Computed properties of La3ScS (Pm-3m)

This crystal was derived from La3ScO (Pm-3m) by replacing O by S.

Structure relaxed by r2SCAN in our DFT code. Relaxed separately: the hybrid HSE06 (our DFT code), PBEsol (our DFT code) and the machine-learned potential PET-OMat-S.

Computing times, on virtual CPUs of a shared AMD EPYC server
Method | k-points | One run
r2SCAN (our DFT code) | 7×7×7 | 28 s on 1 CPU
r2SCAN (VASP) | 7×7×7 | not given
PBEsol (our DFT code) | 7×7×7 | 21 s on 1 CPU
SCAN (VASP) | 7×7×7 | not given
r2SCAN-L (VASP) | 7×7×7 | not given
M06-SX (VASP) | 6×6×6 | not given
HSE06 (our DFT code) | 7×7×7 | 27 s on 6 CPUs
PET-OMat-S | n/a | under 1 s on 1 CPU
One run is the wall time to compute the 5-atom cell from scratch, at fixed geometry with those k-points, plus any analysis of its bands, orbitals and charges, which differs between methods. M06-SX (VASP) takes its exact exchange from every second k-point along each axis.

The formation energy's elemental references include the S8 molecule.

{"space_group": "Pm-3m (No. 221)", "abc_angstrom": [5.58, 5.58, 5.58], "angles": [90, 90, 90], "sites": [["S", "1b", 0.5, 0.5, 0.5], ["Sc", "1a", 0, 0, 0], ["La", "3c", 0, 0.5, 0.5]]}

At 0 K, r2SCAN finds no imaginary vibration at the zone centre, though PET-OMat-S finds a vibration that is very soft or unstable.

Property | r2SCAN | HSE06 | PBEsol | PET-OMat-S
Formation energy (eV/atom) | −0.756 | −0.750 | −0.646 | −0.642
Volume per atom (Å³) | 34.75 | 34.56 | 32.91 | 34.26
Bulk modulus (GPa) | n/a | 50 | 51 | 44
Shear modulus (GPa) | n/a | 28 | 26 | 23
Debye temperature from elasticity (K) | n/a | 245 | 238 | 225
Highest TO phonon at Γ (cm⁻¹) | 322 | 329 | 340 | 323

It has no band gap in r2SCAN. It has none in M06-SX or HSE06 either. LDA in the program GPAW has no result, as it didn't converge within the allowed steps.